Relaxed structures: ZrNiGe2

Biaxial strain was applied to ZrNiGe2 in the (001) plane. Positive strain is tensile. Indices refer to the conventional cell of the ordered crystal (Pmn21). The atoms and the rest of the lattice relaxed, so that the only stress is the imposed one.

ZrNiGe2 (Pmn21), +0.5% biaxial strain in the (001) plane, relaxed in PBE (VASP):
{"group": "Pmn2_1", "cell": {"a": 3.968, "b": 6.124, "c": 5.485}, "sites": [["Ge", "2a", 0, 0.3278, 0.162], ["Ge", "2a", 0, 0.9136, 0.3645], ["Ni", "2a", 0, 0.8588, 0.8164], ["Zr", "2a", 0, 0.3576, 0.6571]]}

ZrNiGe2 (Pmn21), +1% biaxial strain in the (001) plane, relaxed in PBE (VASP):
{"group": "Pmn2_1", "cell": {"a": 3.988, "b": 6.155, "c": 5.464}, "sites": [["Ge", "2a", 0, 0.3292, 0.1634], ["Ge", "2a", 0, 0.915, 0.3622], ["Ni", "2a", 0, 0.8589, 0.8157], ["Zr", "2a", 0, 0.3573, 0.6587]]}

ZrNiGe2 (Pmn21), +1.5% biaxial strain in the (001) plane, relaxed in PBE (VASP):
{"group": "Pmn2_1", "cell": {"a": 4.007, "b": 6.185, "c": 5.446}, "sites": [["Ge", "2a", 0, 0.3306, 0.1648], ["Ge", "2a", 0, 0.9165, 0.3601], ["Ni", "2a", 0, 0.8588, 0.8148], ["Zr", "2a", 0, 0.3569, 0.6602]]}

ZrNiGe2 (Pmn21), +1.5% biaxial strain in the (001) plane, other dimensions held, relaxed in PBE (VASP):
{"group": "Pmn2_1", "cell": {"a": 4.007, "b": 6.185, "c": 5.508}, "sites": [["Ge", "2a", 0, 0.3318, 0.1659], ["Ge", "2a", 0, 0.9181, 0.3616], ["Ni", "2a", 0, 0.8574, 0.8115], ["Zr", "2a", 0, 0.3552, 0.661]]}
